Relaxed structures: NiS2

Films of NiS2 with (001) faces were cut to different thicknesses. Each has the bulk's composition, and bare surfaces. The in-plane lattice was held at the bulk's, and all atoms relaxed.

NiS2 (Pa-3), relaxed in PBE (CP2K):
{"group": "Pa-3", "cell": {"a": 5.621}, "sites": [["Ni", "4a", 0, 0, 0], ["S", "8c", 0.1077, 0.6077, 0.8923]]}

The (001) surface of NiS2 (Pa-3), 5.5 Å film, relaxed in PBEsol (VASP):
12
Lattice="5.5215 0 0 0 5.5215 0 0 0 16.9641" pbc="T T F"
S 4.851 0.675 6.456
S 3.431 3.435 6.456
Ni 5.455 2.724 7.17
Ni 2.828 5.484 7.17
S 2.15 2.123 7.512
S 0.611 4.884 7.512
S 4.91 2.123 9.452
S 3.372 4.884 9.452
Ni 2.694 2.724 9.794
Ni 0.067 5.484 9.794
S 2.091 0.675 10.508
S 0.67 3.435 10.508

The (001) surface of NiS2 (Pa-3), 5.5 Å film, relaxed in PBE (CP2K):
12
Lattice="5.6208 0 0 0 5.6208 0 0 0 16.9641" pbc="T T F"
S 4.955 0.677 6.423
S 3.476 3.488 6.423
Ni 5.547 2.771 7.146
Ni 2.884 5.582 7.146
S 2.198 2.172 7.499
S 0.612 4.983 7.499
S 5.008 2.172 9.465
S 3.423 4.983 9.465
Ni 2.737 2.771 9.818
Ni 0.073 5.582 9.818
S 2.144 0.677 10.541
S 0.666 3.488 10.541

The (001) surface of NiS2 (Pa-3), 8.3 Å film, relaxed in PBEsol (VASP):
18
Lattice="5.5215 0 0 0 5.5215 0 0 0 19.724" pbc="T T F"
S 4.881 0.688 6.445
S 3.401 3.449 6.445
Ni 5.445 2.756 7.165
Ni 2.837 5.517 7.165
S 2.154 2.165 7.519
S 0.607 4.925 7.519
S 4.902 2.147 9.293
S 3.38 4.908 9.293
Ni 0 0 9.862
Ni 2.761 2.761 9.862
S 2.141 0.613 10.431
S 0.62 3.374 10.431
S 4.915 0.596 12.205
S 3.368 3.357 12.205
Ni 2.684 0.004 12.559
Ni 0.076 2.765 12.559
S 2.121 2.073 13.279
S 0.64 4.834 13.279

The (001) surface of NiS2 (Pa-3), 8.3 Å film, relaxed in PBE (CP2K):
18
Lattice="5.6208 0 0 0 5.6208 0 0 0 19.724" pbc="T T F"
S 4.98 0.699 6.384
S 3.451 3.51 6.384
Ni 5.536 2.809 7.112
Ni 2.896 5.62 7.112
S 2.201 2.218 7.474
S 0.609 5.028 7.474
S 4.999 2.195 9.285
S 3.432 5.005 9.285
Ni 0 0 9.862
Ni 2.81 2.81 9.862
S 2.189 0.615 10.438
S 0.621 3.426 10.438
S 5.011 0.593 12.25
S 3.42 3.403 12.25
Ni 2.725 0.001 12.612
Ni 0.085 2.811 12.612
S 2.169 2.111 13.339
S 0.641 4.921 13.339

The (001) surface of NiS2 (Pa-3), 11.0 Å film, relaxed in PBEsol (VASP):
24
Lattice="5.5215 0 0 0 5.5215 0 0 0 22.4839" pbc="T T F"
S 4.87 0.691 6.429
S 3.412 3.451 6.429
Ni 5.452 2.758 7.163
Ni 2.831 5.519 7.163
S 2.154 2.159 7.49
S 0.607 4.92 7.49
S 4.92 2.127 9.275
S 3.362 4.888 9.275
Ni 2.766 2.729 9.857
Ni 5.516 5.489 9.857
S 2.147 0.579 10.451
S 0.613 3.34 10.451
S 4.908 0.579 12.033
S 3.374 3.34 12.033
Ni 0.006 2.729 12.627
Ni 2.755 5.489 12.627
S 2.159 2.127 13.209
S 0.602 4.888 13.209
S 4.914 2.159 14.994
S 3.368 4.92 14.994
Ni 2.691 2.758 15.321
Ni 0.07 5.519 15.321
S 2.11 0.691 16.055
S 0.651 3.451 16.055

The (001) surface of NiS2 (Pa-3), 11.0 Å film, relaxed in PBE (CP2K):
24
Lattice="5.6208 0 0 0 5.6208 0 0 0 22.4839" pbc="T T F"
S 4.971 0.69 6.34
S 3.46 3.5 6.34
Ni 5.544 2.801 7.08
Ni 2.887 5.612 7.08
S 2.199 2.199 7.413
S 0.611 5.01 7.413
S 5.014 2.176 9.24
S 3.417 4.987 9.24
Ni 2.819 2.788 9.841
Ni 5.612 5.598 9.841
S 2.195 0.587 10.424
S 0.616 3.397 10.424
S 5.005 0.587 12.06
S 3.426 3.397 12.06
Ni 0.009 2.788 12.643
Ni 2.802 5.598 12.643
S 2.204 2.176 13.244
S 0.607 4.987 13.244
S 5.01 2.199 15.07
S 3.421 5.01 15.07
Ni 2.734 2.801 15.404
Ni 0.077 5.612 15.404
S 2.161 0.69 16.144
S 0.65 3.5 16.144
